Relaxed structures: AgCuIn2Te4

In AgCuIn2Te4, every Cu atom was replaced by Li, Na or Au. Each began in the structure of AgCuIn2Te4, and the atoms and the lattice relaxed within its symmetry.

AgCuIn2Te4 (I-4), relaxed in r2SCAN (VASP):
{"group": "I-4", "cell": {"a": 6.353, "c": 12.731}, "sites": [["Ag", "2a", 0, 0, 0], ["Cu", "2d", 0, 0.5, 0.75], ["In", "2b", 0, 0, 0.5], ["In", "2c", 0, 0.5, 0.25], ["Te", "8g", 0.231, 0.2636, 0.8692]]}

AgLiIn2Te4 (I-4), relaxed in r2SCAN (VASP):
{"group": "I-4", "cell": {"a": 6.503, "c": 12.733}, "sites": [["Ag", "2a", 0, 0, 0], ["In", "2b", 0, 0, 0.5], ["In", "2c", 0, 0.5, 0.25], ["Li", "2d", 0, 0.5, 0.75], ["Te", "8g", 0.2455, 0.2526, 0.8736]]}

AgNaIn2Te4 (I-4), relaxed in PBEsol (VASP):
{"group": "I-4", "cell": {"a": 6.672, "c": 12.671}, "sites": [["Ag", "2a", 0, 0, 0], ["In", "2b", 0, 0, 0.5], ["In", "2c", 0, 0.5, 0.25], ["Na", "2d", 0, 0.5, 0.75], ["Te", "8g", 0.2351, 0.74, 0.1179]]}

AgAuIn2Te4 (I-4), relaxed in PBEsol (VASP):
{"group": "I-4", "cell": {"a": 6.406, "c": 12.782}, "sites": [["Ag", "2a", 0, 0, 0], ["Au", "2d", 0, 0.5, 0.75], ["In", "2b", 0, 0, 0.5], ["In", "2c", 0, 0.5, 0.25], ["Te", "8g", 0.2374, 0.252, 0.8741]]}

AgNaIn2Te4 (I-4), held on the lattice of AgCuIn2Te4, relaxed in r2SCAN (VASP):
{"group": "I-4", "cell": {"a": 6.353, "c": 12.731}, "sites": [["Ag", "2a", 0, 0, 0], ["In", "2b", 0, 0, 0.5], ["In", "2c", 0, 0.5, 0.25], ["Na", "2d", 0, 0.5, 0.75], ["Te", "8g", 0.2415, 0.7464, 0.121]]}

AgNaIn2Te4 (I-4), held on the lattice of AgCuIn2Te4, relaxed in PBEsol (VASP):
{"group": "I-4", "cell": {"a": 6.291, "c": 12.637}, "sites": [["Ag", "2a", 0, 0, 0], ["In", "2b", 0, 0, 0.5], ["In", "2c", 0, 0.5, 0.25], ["Na", "2d", 0, 0.5, 0.75], ["Te", "8g", 0.2401, 0.7488, 0.1204]]}
